Computed properties of PdPt7Ge2 (Cm)

This crystal was modelled from Pd4Ge (Cmmm) by replacing 87.5% of the Pd by Pt in an ordered pattern.

We optimised the atoms and lattice with plane-wave r2SCAN, keeping the symmetry. For comparison we relaxed it with PBEsol and the machine-learned potential MACE-MPA-0.

Computing times, on virtual CPUs of a shared AMD EPYC server
Method | k-points | One run
r2SCAN | 7×6×6 | 2.7 min on 1 CPU
PBEsol | 7×6×6 | 2 min on 1 CPU
MACE-MPA-0 | n/a | under 1 s on 1 CPU
One run is the wall time to compute the 10-atom cell from scratch, at fixed geometry with those k-points, plus any analysis of its bands, orbitals and charges, which differs between methods.

The density of states is a broadened average over interpolated bands, and can be 20% or more from the value at the Fermi level itself.

Property | r2SCAN | PBEsol | MACE-MPA-0
Formation energy (eV/atom) | −0.254 | −0.228 | −0.246
Volume per atom (Å³) | 16.06 | 15.82 | 16.48
Bulk modulus (GPa) | n/a | 223 | 205
Density of states within 0.4 eV of E_F (states/eV per atom) | 0.52 | 0.58 | n/a
Shear modulus (GPa) | n/a | 65 | 55
Debye temperature from elasticity (K) | n/a | 261 | 242

It has no band gap in r2SCAN, and the states at the Fermi level are mainly Pt d.

At 0 K, r2SCAN finds no imaginary vibration at the zone centre. Its r2SCAN energy of mixing from Pd4Ge and Pt4Ge in the Cmmm structure is −6 meV/atom.

The crystal is monoclinic, Cm (No. 8), with a = 7.928 Å, b = 7.798 Å, c = 5.564 Å, β = 111.0°. Its sites are Ge 4b (0.250, 0.247, 0.000); Pt 4b (0.075, 0.251, 0.299), 4b (0.425, 0.250, 0.702), 2a (0.677, 0, 0.705), 2a (0.173, 0, 0.697), 2a (0.327, 0, 0.305); Pd 2a (0.823, 0, 0.293).